Relaxed structures: ZnSiN2

In ZnSiN2, one Si atom in 8 was replaced by Ni, As or Se. All runs used one cell of 32 atoms, in which the atoms and the lattice relaxed.

Ni substituting for Si in ZnSiN2 (Pna21), 1 in 8, spin-polarized, relaxed in r2SCAN:
32
Lattice="-5.262 -0.0226 -5.0454 5.2751 -0.0009 -5.0592 -0.0194 -6.2302 5.0377" pbc="T T T"
Zn -0.436 -0.808 -7.591
N -0.356 -3.818 -5.885
N 2.203 -2.189 -5.592
N -0.621 -0.905 -5.571
Ni 0.417 -2.337 -5.051
Si 3.059 -0.778 -5.053
Zn 0.441 -5.444 -5.047
Si -2.288 -0.807 -5.033
N -2.353 -0.627 -3.301
N 2.935 -0.621 -3.314
N 0.286 -2.474 -3.18
N 0.557 -5.292 -3.01
N -2.068 -4.089 -3.014
N 3.185 -4.074 -3.044
Si -3.026 -5.477 -2.544
Si 2.236 -5.46 -2.538
Si -0.401 -3.907 -2.508
Zn -3.082 -2.366 -2.529
Zn 2.187 -2.344 -2.536
Zn -0.453 -0.764 -2.512
N -2.947 -5.632 -0.796
N 2.326 -5.626 -0.796
N -0.303 -3.754 -0.762
N 2.055 -2.182 -0.475
N -0.536 -0.919 -0.462
Zn 0.447 -5.486 -0.014
Zn -2.197 -3.917 -0.01
Zn 3.082 -3.891 -0.01
Si 0.379 -2.341 0
N 0.282 -2.503 1.74
N 0.56 -5.295 2.015
Si -0.408 -3.909 2.489

Ni substituting for Si in ZnSiN2 (Pna21), 1 in 8, spin-polarized, relaxed in PBEsol:
32
Lattice="-5.2604 -0.0195 -5.046 5.273 -0.0086 -5.0591 -0.0127 -6.2071 5.0351" pbc="T T T"
Zn -0.438 -0.81 -7.581
N -0.352 -3.809 -5.881
N 2.202 -2.205 -5.596
N -0.611 -0.903 -5.573
Si 3.056 -0.783 -5.051
Zn 0.448 -5.425 -5.049
Ni 0.424 -2.333 -5.048
Si -2.279 -0.802 -5.036
N -4.968 -2.5 -3.304
N -2.345 -0.633 -3.294
N 2.94 -0.632 -3.307
N 0.297 -2.453 -3.182
N 3.183 -4.054 -3.052
N 0.556 -5.286 -3.023
N -2.07 -4.064 -3.028
Si -3.024 -5.457 -2.547
Si 2.236 -5.446 -2.541
Si -0.399 -3.895 -2.516
Zn -3.08 -2.357 -2.527
Zn 2.189 -2.34 -2.531
Zn -0.456 -0.76 -2.51
N -2.95 -5.601 -0.793
N 2.324 -5.601 -0.792
N -0.305 -3.752 -0.763
N 2.063 -2.186 -0.486
N -0.534 -0.908 -0.473
Zn 0.45 -5.474 -0.015
Zn -2.189 -3.906 -0.009
Zn 3.088 -3.88 -0.01
Si 0.384 -2.333 -0.005
N 0.558 -5.283 2.003
Si -0.405 -3.892 2.486

As substituting for Si in ZnSiN2 (Pna21), 1 in 8, spin-polarized, relaxed in r2SCAN:
32
Lattice="-5.3011 0.0579 -5.0283 5.3419 0.0016 -5.0707 0.0132 -6.2806 5.0865" pbc="T T T"
Zn -0.449 -0.719 -7.626
N -0.27 -3.681 -5.786
N 2.388 -2.264 -5.643
N -0.711 -0.785 -5.632
Si 3.122 -0.789 -5.072
Zn 0.501 -5.397 -5.005
As 0.477 -2.17 -5.001
Si -2.334 -0.711 -5.05
N -4.992 -2.454 -3.256
N -2.358 -0.573 -3.307
N 2.931 -0.64 -3.332
N 0.284 -2.49 -3.147
N 0.629 -5.281 -2.965
N -2.037 -4.097 -2.986
N 3.278 -4.078 -2.964
Zn -3.047 -2.343 -2.561
Si -3.033 -5.454 -2.491
Si 2.312 -5.472 -2.49
Si -0.374 -3.937 -2.454
Zn 2.233 -2.359 -2.499
Zn -0.466 -0.734 -2.48
N 2.404 -5.68 -0.753
N -2.998 -5.603 -0.745
N -0.258 -3.773 -0.723
N 2.071 -2.204 -0.458
N -0.527 -0.916 -0.434
Zn 0.491 -5.489 0.032
Zn 3.128 -3.923 0.01
Si 0.393 -2.35 0.024
Zn -2.136 -3.957 0.053
N 0.583 -5.308 2.077
Si -0.371 -3.907 2.551

Se substituting for Si in ZnSiN2 (Pna21), 1 in 8, relaxed in r2SCAN:
32
Lattice="-5.3442 0.0601 -4.9975 5.4241 0.0048 -5.0802 -0.0066 -6.2799 5.0789" pbc="T T T"
Zn -0.44 -0.709 -7.619
N -0.297 -3.673 -5.756
N 2.663 -2.286 -5.709
N -0.757 -0.776 -5.593
Si 3.226 -0.825 -5.095
Zn 0.562 -5.364 -4.98
Se 0.427 -2.141 -4.988
Si -2.388 -0.7 -5.025
N 2.968 -0.658 -3.341
N -2.39 -0.563 -3.293
N -5.041 -2.446 -3.219
N 0.234 -2.473 -3.136
N -2.046 -4.125 -2.987
N 3.33 -4.081 -2.954
N 0.65 -5.266 -2.947
Si -3.062 -5.46 -2.482
Si 2.342 -5.47 -2.481
Zn 2.255 -2.364 -2.524
Zn -3.062 -2.348 -2.523
Si -0.392 -3.947 -2.438
Zn -0.5 -0.708 -2.443
N 2.431 -5.703 -0.75
N -3.035 -5.588 -0.736
N -0.216 -3.781 -0.719
N 2.083 -2.205 -0.471
N -0.472 -0.861 -0.403
Zn 0.519 -5.482 0.028
Zn 3.123 -3.935 0
Si 0.402 -2.337 0.023
Zn -2.134 -3.954 0.06
N 0.579 -5.306 2.076
Si -0.391 -3.904 2.534

Se substituting for Si in ZnSiN2 (Pna21), 1 in 8, relaxed in PBEsol:
32
Lattice="-5.31 0.093 -5.0235 5.3834 0.0133 -5.1002 0.0109 -6.2809 5.128" pbc="T T T"
Zn -0.443 -0.68 -7.659
N -0.247 -3.617 -5.762
N 2.521 -2.266 -5.728
N -0.73 -0.712 -5.687
Si 3.177 -0.792 -5.112
Si -2.339 -0.667 -5.065
Zn 0.549 -5.328 -4.978
Se 0.513 -2.087 -4.974
N 2.935 -0.66 -3.361
N -2.348 -0.552 -3.314
N -4.987 -2.403 -3.233
N 0.275 -2.474 -3.068
N 0.651 -5.26 -2.952
N -2.034 -4.085 -2.986
N 3.31 -4.046 -2.956
Zn -3.03 -2.321 -2.564
Si -3.04 -5.429 -2.469
Si 2.34 -5.449 -2.475
Zn 2.244 -2.354 -2.495
Zn -0.478 -0.713 -2.457
Si -0.379 -3.937 -2.415
N 2.425 -5.667 -0.73
N -3.022 -5.558 -0.714
N -0.249 -3.785 -0.681
N 2.09 -2.214 -0.463
N -0.495 -0.88 -0.42
Zn 3.147 -3.916 0.027
Si 0.406 -2.339 0.032
Zn 0.512 -5.468 0.061
Zn -2.132 -3.934 0.087
N 0.575 -5.309 2.102
Si -0.369 -3.891 2.568
